YZn2Sn2 (Cmcm)

The starting structure is a calculated one from the Alexandria database (agm005928691).

Method
Structure relaxed by PBEsol in the program VASP. Relaxed separately: the machine-learned potential PET-OMat-S.

Computing times, on virtual CPUs of a shared Intel Xeon server
Method | k-points | One run
PBEsol (VASP) | 7×7×7 | 4.7 min on 2 CPUs
r2SCAN (VASP) | 7×7×7 | 7.1 min on 6 CPUs
PET-OMat-S | n/a | under 1 s on 1 CPU
One run is the wall time to compute the 10-atom cell from scratch, at fixed geometry with those k-points, plus any analysis of its bands, orbitals and charges, which differs between methods.

The density of states is a broadened average over interpolated bands, and can be 20% or more from the value at the Fermi level itself.

Structure
Orthorhombic, Cmcm (No. 63), with a = 4.321 Å, b = 22.021 Å, c = 4.321 Å
Zn 4c (0, 0.5367, 1/4), 4c (0, 0.0313, 3/4)
Y 4c (0, 0.1391, 1/4)
Sn 4c (0, 0.3815, 1/4), 4c (0, 0.2498, 3/4)

Stability
At 0 K, PET-OMat-S finds a vibration that is very soft or unstable.

Properties
Property | PBEsol | PET-OMat-S
Formation energy (eV/atom) | −0.423 | −0.381
Volume per atom (Å³) | 20.56 | 21.73
Bulk modulus (GPa) | n/a | 64
Density of states at E_F (states/eV per atom) | 0.24 | n/a

It has no band gap in PBEsol. With 9×9×9 k-points in place of 7×7×7, PBEsol gives a density of states at E_F of 0.27 states/eV per atom.